Relaxed structures: Ba4In2S5Te2

One point defect at a time was put into Ba4In2S5Te2: In vacancy; S-on-Te antisite. The perfect cell has 26 atoms. Its lattice was held, and the atoms relaxed.

A neutral In vacancy in Ba4In2S5Te2 (P4/mbm), 26-atom cell, spin-polarized, relaxed in PBE (GPAW):
25
Lattice="8.488 0 0 0 8.488 0 0 0 11.1635" pbc="T T T"
S 2.914 1.33 2.199
S 5.574 7.158 2.199
S 7.138 2.894 2.307
S 1.35 5.594 2.307
Ba 0 0 3.115
Ba 4.244 4.244 3.115
In 4.244 0 3.824
In 0 4.244 3.883
Te 5.875 1.631 5.421
Te 2.613 6.857 5.421
Te 1.584 2.66 5.644
Te 6.904 5.828 5.644
In 0 4.244 7.389
Ba 0 0 8.031
Ba 4.244 4.244 8.031
S 3.136 1.108 8.99
S 7.179 2.935 9.007
S 1.309 5.553 9.007
S 5.352 7.38 8.99
S 0 0 11.149
Ba 5.584 1.34 11.125
Ba 1.423 2.821 11.086
S 4.244 4.244 11.149
Ba 7.065 5.667 11.086
Ba 2.904 7.148 11.125

A neutral S-on-Te antisite in Ba4In2S5Te2 (P4/mbm), 26-atom cell, relaxed in PBE (GPAW):
{"group": "Amm2", "cell": {"a": 11.163, "b": 12.004, "c": 12.004}, "sites": [["Ba", "2a", 0, 0, 0.1612], ["Ba", "2a", 0, 0, 0.8417], ["Ba", "4d", 0, 0.1608, 0.5015], ["Ba", "8f", 0.2795, 0.2493, 0.251], ["In", "4c", 0.3395, 0, 0.4998], ["In", "4c", 0.3454, 0, 0.0036], ["S", "2b", 0.5, 0, 0.1571], ["S", "4c", 0.1943, 0, 0.6553], ["S", "4c", 0.1958, 0, 0.3437], ["S", "4d", 0, 0.2494, 0.7521], ["S", "8f", 0.198, 0.1546, 0.0033], ["Te", "2b", 0.5, 0, 0.8154], ["Te", "4e", 0.5, 0.1833, 0.4978]]}
